Relaxed structures: InGa3Te2Se2

In InGa3Te2Se2, one Ga atom in 12 (next to 1 Ga and 3 Se) was replaced by Ge, Sn or Hg. All runs used one cell of 32 atoms, in which the atoms and the lattice relaxed.

InGa3Te2Se2 (P3m1), relaxed in PBE+D3(BJ) (GPAW):
{"group": "P3m1", "cell": {"a": 3.993, "c": 16.611}, "sites": [["Ga", "1a", 0, 0, 0.8292], ["Ga", "1b", "1/3", "2/3", 0.1721], ["Ga", "1b", "1/3", "2/3", 0.3196], ["In", "1a", 0, 0, 0.6721], ["Se", "1a", 0, 0, 0.1067], ["Se", "1b", "1/3", "2/3", 0.5931], ["Te", "1a", 0, 0, 0.3985], ["Te", "1b", "1/3", "2/3", 0.9086]]}

Ge substituting for Ga (next to 1 Ga and 3 Se) in InGa3Te2Se2 (P3m1), 1 in 12, spin-polarized, relaxed in PBE+D3(BJ) (GPAW):
{"group": "P3m1", "cell": {"a": 8.019, "c": 16.528}, "sites": [["Ga", "1a", 0, 0, 0.3199], ["Ga", "1c", "2/3", "1/3", 0.8295], ["Ga", "3d", 0.167, 0.334, 0.8301], ["Ga", "3d", 0.5005, 0.001, 0.3206], ["Ga", "3d", 0.5006, 0.0012, 0.1727], ["Ge", "1a", 0, 0, 0.1647], ["In", "1c", "2/3", "1/3", 0.6713], ["In", "3d", 0.1668, 0.3336, 0.6721], ["Se", "1a", 0, 0, 0.5935], ["Se", "1c", "2/3", "1/3", 0.1062], ["Se", "3d", 0.0009, 0.5004, 0.5928], ["Se", "3d", 0.1726, 0.3453, 0.1049], ["Te", "1a", 0, 0, 0.9091], ["Te", "1c", "2/3", "1/3", 0.4001], ["Te", "3d", 0.1668, 0.3336, 0.3991], ["Te", "3d", 0.5002, 0.0005, 0.9096]]}

Sn substituting for Ga (next to 1 Ga and 3 Se) in InGa3Te2Se2 (P3m1), 1 in 12, relaxed in PBE+D3(BJ) (GPAW):
{"group": "P3m1", "cell": {"a": 8.039, "c": 16.516}, "sites": [["Ga", "1a", 0, 0, 0.335], ["Ga", "1c", "2/3", "1/3", 0.8298], ["Ga", "3d", 0.1664, 0.3328, 0.8298], ["Ga", "3d", 0.5018, 0.0036, 0.3194], ["Ga", "3d", 0.502, 0.004, 0.1701], ["In", "1c", "2/3", "1/3", 0.6714], ["In", "3d", 0.1664, 0.3328, 0.6712], ["Se", "1a", 0, 0, 0.5919], ["Se", "1c", "2/3", "1/3", 0.103], ["Se", "3d", 0.1727, 0.3455, 0.1011], ["Se", "3d", 0.5002, 0.0005, 0.5926], ["Sn", "1a", 0, 0, 0.1721], ["Te", "1a", 0, 0, 0.9099], ["Te", "1c", "2/3", "1/3", 0.4012], ["Te", "3d", 0.1713, 0.3425, 0.4019], ["Te", "3d", 0.5001, 0.0002, 0.9092]]}

Hg substituting for Ga (next to 1 Ga and 3 Se) in InGa3Te2Se2 (P3m1), 1 in 12, spin-polarized, relaxed in PBE+D3(BJ) (GPAW):
{"group": "P3m1", "cell": {"a": 8.037, "c": 16.38}, "sites": [["Ga", "1a", 0, 0, 0.3298], ["Ga", "1c", "2/3", "1/3", 0.8316], ["Ga", "3d", 0.0042, 0.5021, 0.3173], ["Ga", "3d", 0.0117, 0.5059, 0.1662], ["Ga", "3d", 0.1667, 0.3334, 0.8321], ["Hg", "1a", 0, 0, 0.177], ["In", "1c", "2/3", "1/3", 0.6719], ["In", "3d", 0.167, 0.3339, 0.6725], ["Se", "1a", 0, 0, 0.594], ["Se", "1c", "2/3", "1/3", 0.1093], ["Se", "3d", 0.0001, 0.5, 0.5933], ["Se", "3d", 0.1736, 0.3473, 0.0993], ["Te", "1a", 0, 0, 0.9114], ["Te", "1c", "2/3", "1/3", 0.3934], ["Te", "3d", 0.1701, 0.3402, 0.4019], ["Te", "3d", 0.5003, 0.0005, 0.9113]]}
